Relaxed structures: In2SbCl

In a sheet of In2SbCl, every Cl atom was replaced by F, Br or I. Each began in the structure of In2SbCl, and the atoms and the in-plane lattice relaxed within its symmetry.

A sheet of In2SbCl, relaxed in PBEsol (GPAW):
4
Lattice="4.8585 0 0 -2.4293 4.2076 0 0 0 16.8212" pbc="T T F"
In 0 0 6.637
Sb 2.429 1.403 7.011
Cl 0 0 9.419
In 2.429 1.403 10.228

A sheet of In2SbF, relaxed in PBEsol (GPAW):
4
Lattice="4.5788 0 0 -2.2894 3.9654 0 0 0 16.4778" pbc="T T F"
Sb 2.289 1.322 6.314
In 0 0 7.162
F 0 0 9.368
In 2.289 1.322 9.736

A sheet of In2SbBr, relaxed in PBEsol (GPAW):
4
Lattice="4.9153 0 0 -2.4576 4.2568 0 0 0 16.8875" pbc="T T F"
In 0 0 6.534
Sb 2.458 1.419 7.01
Br 0 0 9.459
In 2.458 1.419 10.352

A sheet of In2SbI, relaxed in PBEsol (GPAW):
4
Lattice="4.5597 0 0 -2.2798 3.9488 0 0 0 17.011" pbc="T T F"
In 0 0 5.73
Sb 2.28 1.316 6.498
I 0 0 9.803
In 2.28 1.316 11.557

A sheet of In2SbBr, held on the lattice of In2SbCl, relaxed in PBEsol (GPAW):
4
Lattice="4.8585 0 0 -2.4293 4.2076 0 0 0 16.8212" pbc="T T F"
In 0 0 6.466
Sb 2.429 1.403 6.987
Br 0 0 9.44
In 2.429 1.403 10.402
